Relaxed structures: PbHgTe2

In PbHgTe2, every Te atom was replaced by S or Se. Each began in the structure of PbHgTe2, and the atoms and the lattice relaxed within its symmetry.

PbHgTe2 (R-3m), unstable to distortion according to a learned potential, relaxed in rSCAN (VASP):
{"group": "R-3m", "cell": {"a": 4.486, "c": 21.743}, "sites": [["Hg", "3a", 0, 0, 0], ["Pb", "3b", 0, 0, 0.5], ["Te", "6c", 0, 0, 0.255]]}

PbHgS2 (R-3m), unstable to distortion according to a learned potential, relaxed in r2SCAN (VASP):
{"group": "R-3m", "cell": {"a": 4.09, "c": 19.643}, "sites": [["Hg", "3a", 0, 0, 0], ["Pb", "3b", 0, 0, 0.5], ["S", "6c", 0, 0, 0.2566]]}

PbHgS2 (R-3m), unstable to distortion according to a learned potential, relaxed in rSCAN (VASP):
{"group": "R-3m", "cell": {"a": 4.088, "c": 19.646}, "sites": [["Hg", "3a", 0, 0, 0], ["Pb", "3b", 0, 0, 0.5], ["S", "6c", 0, 0, 0.2566]]}

PbHgSe2 (R-3m), unstable to distortion according to a learned potential, relaxed in rSCAN (VASP):
{"group": "R-3m", "cell": {"a": 4.24, "c": 20.422}, "sites": [["Hg", "3a", 0, 0, 0], ["Pb", "3b", 0, 0, 0.5], ["Se", "6c", 0, 0, 0.2563]]}
